Pb2LaNbS5O (Pmm2)

Pb2LaNbS5O was built from Pb2BiNbO6 (Pmm2; itself made from PbTiO3 by substitution) by replacing Bi by La, then replacing 83.3% of the O by S in an ordered pattern.

Structure relaxed by PBEsol in a DFT program. Relaxed separately: the machine-learned potential MACE-MPA-0.

Computing times, on virtual CPUs of a shared Intel Xeon (Granite Rapids) server
Method | k-points | One run
PBEsol | 7×4×5 | 1.8 min on 1 CPU
MACE-MPA-0 | n/a | under 1 s on 1 CPU
One run is the wall time to compute the 10-atom cell from scratch, at fixed geometry with those k-points, plus any analysis of its bands, orbitals and charges, which differs between methods.

An atom moved by 1.1 Å as the cell relaxed, so its bonds may not be those that it was built with. The cell's proportions changed by 31% as it relaxed. A machine-learned potential finds that this structure, once disturbed, distorts and gains at least 55 meV per atom. Spin-orbit coupling is left out of the properties listed below, though the crystal holds Pb. The formation energy's elemental references include the S8 molecule.

The crystal is orthorhombic (Pmm2). Its primitive cell in fractional coordinates:
a, b, c = 3.958, 8.924, 7.145 Å; α, β, γ = 90°, 90°, 90°
S 0.5 0.7064 0.5575
S 0 0 0.6383
S 0.5 0 0.0124
S 0.5 0.2936 0.5575
S 0.5 0.5 0.0226
O 0 0.5 0.3512
Nb 0.5 0.5 0.356
Pb 0 0.7548 0.8665
Pb 0 0.2452 0.8665
La 0.5 0 0.3911

Band gap (eV): PBEsol gives 0.82
Formation energy (eV/atom): PBEsol gives −1.104, MACE-MPA-0 gives −1.127
Volume per atom (Å³): PBEsol gives 25.23, MACE-MPA-0 gives 26.85
Harmonic-mean electron mass (m_e): PBEsol gives 0.368

In PBEsol the gap is indirect; the valence edge is mainly S p; the conduction edge is mainly Pb p and Nb d.

At 0 K, MACE-MPA-0 finds it unstable, with imaginary vibration at the zone centre (down to 173i cm⁻¹).